Relaxed structures: NbVN2

Films of NbVN2 with (11-20) faces were cut to different thicknesses. Each has the bulk's composition, and bare surfaces. The in-plane lattice was held at the bulk's, and all atoms relaxed.

NbVN2 (P-6m2), relaxed in PBE (VASP):
{"group": "P-6m2", "cell": {"a": 2.866, "c": 5.532}, "sites": [["N", "2h", "1/3", "2/3", 0.2649], ["Nb", "1a", 0, 0, 0], ["V", "1b", 0, 0, 0.5]]}

The (11-20) surface of NbVN2 (P-6m2), 4.3 Å film, relaxed in PBE (VASP):
12
Lattice="5.5323 0 0 0 4.9645 0 0 0 15.8663" pbc="T T F"
Nb 0 0.768 6.519
N 1.406 4.234 6.61
N 4.126 4.234 6.61
V 2.766 0.63 6.753
N 1.403 1.687 7.933
N 4.129 1.687 7.933
Nb 0 3.328 7.933
V 2.766 3.356 7.933
V 2.766 0.63 9.113
Nb 0 0.768 9.347
N 1.406 4.234 9.256
N 4.126 4.234 9.256

The (11-20) surface of NbVN2 (P-6m2), 5.7 Å film, relaxed in PBE (VASP):
16
Lattice="5.5323 0 0 0 4.9645 0 0 0 17.2994" pbc="T T F"
Nb 0 0.744 6.507
N 1.43 4.25 6.645
N 4.102 4.25 6.645
V 2.766 0.645 6.749
N 1.429 1.669 7.885
N 4.103 1.669 7.885
Nb 0 3.324 7.893
V 2.766 3.307 7.93
Nb 0 0.841 9.407
V 2.766 0.825 9.369
N 1.429 4.151 9.414
N 4.103 4.151 9.414
V 2.766 3.127 10.55
N 1.43 1.768 10.654
N 4.102 1.768 10.654
Nb 0 3.226 10.793

The (11-20) surface of NbVN2 (P-6m2), 7.2 Å film, relaxed in PBE (VASP):
20
Lattice="5.5323 0 0 0 4.9645 0 0 0 18.7325" pbc="T T F"
Nb 0 0.743 6.501
N 1.437 4.26 6.646
N 4.095 4.26 6.646
V 2.766 0.665 6.739
N 1.432 1.668 7.91
N 4.1 1.668 7.91
Nb 0 3.314 7.883
V 2.766 3.315 7.957
Nb 0 0.831 9.366
V 2.766 0.805 9.366
N 1.445 4.112 9.366
N 4.088 4.112 9.366
N 1.432 1.668 10.823
N 4.1 1.668 10.823
Nb 0 3.314 10.849
V 2.766 3.315 10.775
V 2.766 0.665 11.993
N 1.437 4.26 12.087
N 4.095 4.26 12.087
Nb 0 0.743 12.231

The (11-20) surface of NbVN2 (P-6m2), 8.6 Å film, relaxed in PBE (VASP):
24
Lattice="5.5323 0 0 0 4.9645 0 0 0 20.1656" pbc="T T F"
Nb 0 0.746 6.497
N 1.438 4.261 6.64
N 4.094 4.261 6.64
V 2.766 0.671 6.736
N 1.439 1.671 7.915
N 4.093 1.671 7.915
Nb 0 3.314 7.872
V 2.766 3.325 7.957
Nb 0 0.824 9.355
V 2.766 0.805 9.39
N 1.449 4.12 9.38
N 4.084 4.12 9.38
N 1.449 1.637 10.785
N 4.084 1.637 10.785
Nb 0 3.306 10.811
V 2.766 3.288 10.775
V 2.766 0.843 12.208
Nb 0 0.832 12.294
N 1.439 4.153 12.25
N 4.093 4.153 12.25
V 2.766 3.153 13.43
N 1.438 1.778 13.525
N 4.094 1.778 13.525
Nb 0 3.228 13.669
